Relaxed structures: Co3Cu5

The amount of Pd in Co3Cu5 was varied, by putting it in place of one Cu atom (next to 6 Co and 6 Cu) in cells of 32 and 8 atoms. In each cell the atoms and the lattice relaxed.

Co3Cu5 (R-3m), spin-polarized, relaxed in PBEsol:
{"group": "R-3m", "cell": {"a": 2.475, "c": 49.675}, "sites": [["Co", "3b", 0, 0, 0.5], ["Co", "6c", 0, 0, 0.2498], ["Cu", "3a", 0, 0, 0], ["Cu", "6c", 0, 0, 0.1251], ["Cu", "6c", 0, 0, 0.3754]]}

Pd substituting for Cu (next to 6 Co and 6 Cu) in Co3Cu5 (R-3m), 5% Pd, spin-polarized, relaxed in PBEsol:
{"group": "R3m", "cell": {"a": 4.971, "c": 49.826}, "sites": [["Co", "3a", 0, 0, 0.2502], ["Co", "3a", 0, 0, 0.4997], ["Co", "3a", 0, 0, 0.75], ["Co", "9b", 0.0043, 0.5021, 0.2506], ["Co", "9b", 0.1669, 0.3337, 0.0832], ["Co", "9b", 0.1688, 0.3376, 0.8326], ["Cu", "3a", 0, 0, 0.0002], ["Cu", "3a", 0, 0, 0.1243], ["Cu", "3a", 0, 0, 0.3753], ["Cu", "3a", 0, 0, 0.6254], ["Cu", "9b", 0, 0.5, 0.8749], ["Cu", "9b", 0, 0.5, 0.3754], ["Cu", "9b", 0.0002, 0.5001, 0.1247], ["Cu", "9b", 0.0003, 0.5001, 0.0003], ["Cu", "9b", 0.1668, 0.3336, 0.9583], ["Pd", "3a", 0, 0, 0.8749]]}

Pd substituting for Cu (next to 6 Co and 6 Cu) in Co3Cu5 (R-3m), 20% Pd, spin-polarized, relaxed in PBEsol:
8
Lattice="1.2682 2.1966 0 -1.2682 2.1966 0 0 -1.4644 16.559" pbc="T T T"
Cu 0 0 0.035
Cu 0 1.464 2.083
Co 0 2.929 4.11
Cu 0 0 6.143
Co 0 1.464 8.182
Pd 0 2.929 10.348
Co 0 0 12.513
Cu 0 1.464 14.543
